Relaxed structures: Ge3Si

In Ge3Si, every Ge atom was replaced by C, Sn or Pb. Each began in the structure of Ge3Si, and the atoms and the lattice relaxed within its symmetry.

C3Si (P3m1), relaxed in PBE (Quantum ESPRESSO):
{"group": "P3m1", "cell": {"a": 2.826, "c": 14.141}, "sites": [["C", "1a", 0, 0, 0.1465], ["C", "1a", 0, 0, 0.3699], ["C", "1a", 0, 0, 0.4802], ["C", "1a", 0, 0, 0.8154], ["C", "1b", "1/3", "2/3", 0.3329], ["C", "1b", "1/3", "2/3", 0.5186], ["C", "1b", "1/3", "2/3", 0.628], ["C", "1b", "1/3", "2/3", 0.8529], ["C", "1b", "1/3", "2/3", 0.9627], ["Si", "1a", 0, 0, 0.015], ["Si", "1a", 0, 0, 0.6804], ["Si", "1b", "1/3", "2/3", 0.1975]]}

Sn3Si (P3m1), relaxed in PBE (Quantum ESPRESSO):
{"group": "P3m1", "cell": {"a": 4.481, "c": 22.234}, "sites": [["Si", "1a", 0, 0, 0.0242], ["Si", "1a", 0, 0, 0.6909], ["Si", "1b", "1/3", "2/3", 0.1802], ["Sn", "1a", 0, 0, 0.1438], ["Sn", "1a", 0, 0, 0.348], ["Sn", "1a", 0, 0, 0.4767], ["Sn", "1a", 0, 0, 0.8098], ["Sn", "1b", "1/3", "2/3", 0.2989], ["Sn", "1b", "1/3", "2/3", 0.5255], ["Sn", "1b", "1/3", "2/3", 0.6552], ["Sn", "1b", "1/3", "2/3", 0.8586], ["Sn", "1b", "1/3", "2/3", 0.9882]]}
